Monoclinic ZrTaSe2Te2 from first principles

This crystal was modelled from ZrNbSe2Te2 (P2/m; itself made from ZrTe2 by substitution) by replacing Nb by Ta.

How was it computed?
The DFT code relaxed the cell in PBEsol, with the DFT code's soft PAW datasets, plane waves to 420 eV, Gaussian smearing of 0.1 eV. A copy was also relaxed with the machine-learned potential SevenNet-l3i5.

Computing times, on virtual CPUs of a shared Intel Xeon (Granite Rapids) server
Method | k-points | One run
PBEsol | 6×11×6 | 3.4 min on 1 CPU
r2SCAN+SOC | 6×11×6 | 15 min on 2 CPUs
SevenNet-l3i5 | n/a | under 1 s on 1 CPU
One run is the wall time to compute the 6-atom cell from scratch, at fixed geometry with those k-points, plus any analysis of its bands, orbitals and charges, which differs between methods.

The density of states is a broadened average over interpolated bands, and can be 20% or more from the value at the Fermi level itself.

Where are the atoms?
{"space_group": "P2/m (No. 10)", "abc_angstrom": [6.338, 3.608, 6.568], "angles": [90, 91.71, 90], "sites": [["Se", "2m", 0.667, 0, 0.2395], ["Zr", "1a", 0, 0, 0], ["Ta", "1e", 0.5, 0.5, 0], ["Te", "2n", 0.186, 0.5, 0.2908]]}

What does the calculation predict?
Property | PBEsol | SevenNet-l3i5
Formation energy (eV/atom) | −0.816 | −0.803
Volume per atom (Å³) | 25.02 | 29.03
Bulk modulus (GPa) | 30 | 11
Density of states at E_F (states/eV per atom) | 0.51 | n/a
Shear modulus (GPa) | 23 | 9
Highest phonon at Γ (cm⁻¹) | 242 | 214

It has no band gap in PBEsol, and the states at the Fermi level are mainly Ta d and Zr d.

What is known of its stability?
At 0 K, PBEsol finds no imaginary vibration at the zone centre, though SevenNet-l3i5 finds a vibration that is very soft or unstable.